Relaxed structures: CdHg5S6

In CdHg5S6, every Cd atom was replaced by Zn or Pb. Each began in the structure of CdHg5S6, and the atoms and the lattice relaxed within its symmetry.

ZnHg5S6 (Pm), held on the lattice of CdHg5S6, relaxed in PBE:
{"group": "Pm", "cell": {"a": 7.321, "b": 4.232, "c": 10.357, "beta": 90.05}, "sites": [["Hg", "1a", 0.3327, 0, 0.6679], ["Hg", "1a", 0.6708, 0, 0.3436], ["Hg", "1a", 0.996, 0, 0.988], ["Hg", "1b", 0.1625, 0.5, 0.3301], ["Hg", "1b", 0.5047, 0.5, 0.0007], ["S", "1a", 0.3307, 0, 0.4158], ["S", "1a", 0.6698, 0, 0.0905], ["S", "1a", 0.9811, 0, 0.7361], ["S", "1b", 0.1648, 0.5, 0.0783], ["S", "1b", 0.5202, 0.5, 0.7467], ["S", "1b", 0.8355, 0.5, 0.4356], ["Zn", "1b", 0.8312, 0.5, 0.6668]]}
